Tetragonal NiAuSb4 from first principles

This crystal was built from NiAuIn4 (P4/mmm) by replacing In by Sb.

The geometry is from r2SCAN (VASP, 450 eV cutoff) under symmetry constraints. Values from PBEsol (VASP) and the machine-learned potential PET-OMat-S follow a separate relaxation.

Computing times, on virtual CPUs of a shared Intel Xeon server
Method | k-points | One run
r2SCAN (VASP) | 8×8×6 | 5.8 min on 1 CPU
PBEsol (VASP) | 8×8×6 | 1.8 min on 1 CPU
SCAN (VASP) | 8×8×6 | 7.3 min on 1 CPU
TM (VASP) | 8×8×6 | 4.3 min on 2 CPUs
HSE06 (VASP) | 8×8×6 | 11 min on 16 CPUs
PET-OMat-S | n/a | under 1 s on 1 CPU
One run is the wall time to compute the 6-atom cell from scratch, at fixed geometry with those k-points, plus any analysis of its bands, orbitals and charges, which differs between methods. HSE06 (VASP) takes its exact exchange from every second k-point along each axis.

A machine-learned potential finds that this structure, once disturbed, distorts and gains at least 104 meV per atom. The properties listed below are for a state with no moment on Ni. Optical values are for the mean permittivity over polarisations, from direct transitions, broadened by 0.1 eV or more, and lack excitons, local fields and phonons. They have a k-mesh of their own (14×14×12), which can leave them a few per cent off. Free electrons have Gaussian fillings of 0.2 eV here, and an assumed damping of 0.1 eV. In tests on known metals, the reflectance of orange or red light was typically 5 points off, but up to 30 in coloured ones such as copper and gold. In tests on known crystals, the index and extinction at 193 nm were typically 0.1 off, and at times 0.6. The density of states is a broadened average over interpolated bands, and can be 20% or more from the value at the Fermi level itself.

data_NiAuSb4
_symmetry_space_group_name_H-M 'P4/mmm'
_symmetry_Int_Tables_number 123
_cell_length_a 4.625
_cell_length_b 4.625
_cell_length_c 6.761
_cell_angle_alpha 90
_cell_angle_beta 90
_cell_angle_gamma 90
loop_
_atom_site_label
_atom_site_fract_x
_atom_site_fract_y
_atom_site_fract_z
Ni1 0 0 0
Sb1 0 0.5 0.2301
Au1 0.5 0.5 0.5

Formation energy (eV/atom): r2SCAN gives 0.074, PBEsol gives −0.014, PET-OMat-S gives 0.021
Volume per atom (Å³): r2SCAN gives 24.10, PBEsol gives 23.49, PET-OMat-S gives 24.59
Reflectance at 589 nm (%): r2SCAN gives 71.9, PBEsol gives 71.6
Refractive index at 589 nm: r2SCAN gives 2.09, PBEsol gives 2.18
Extinction coefficient at 193 nm: r2SCAN gives 2.19, PBEsol gives 2.24
Density of states at E_F (states/eV per atom): r2SCAN gives 0.40, PBEsol gives 0.39

It has no band gap in r2SCAN, and the states at the Fermi level are mainly Ni d and Sb p. It has none in HSE06 either.

At 0 K, PET-OMat-S finds almost no stiffness against one strain. In r2SCAN it is unstable against its elements.